Relaxed structures: SbVSe4

In SbVSe4, every Se atom was replaced by S or Te. Each began in the structure of SbVSe4, and the atoms and the lattice relaxed within its symmetry.

SbVS4 (P63/mmc), held on the lattice of SbVSe4, spin-polarized, relaxed in PBE+D3(BJ) (GPAW):
{"group": "P6_3/mmc", "cell": {"a": 3.535, "c": 24.405}, "sites": [["S", "4f", "1/3", "2/3", 0.0542], ["S", "4f", "1/3", "2/3", 0.6795], ["Sb", "2b", 0, 0, 0.25], ["V", "2a", 0, 0, 0]]}
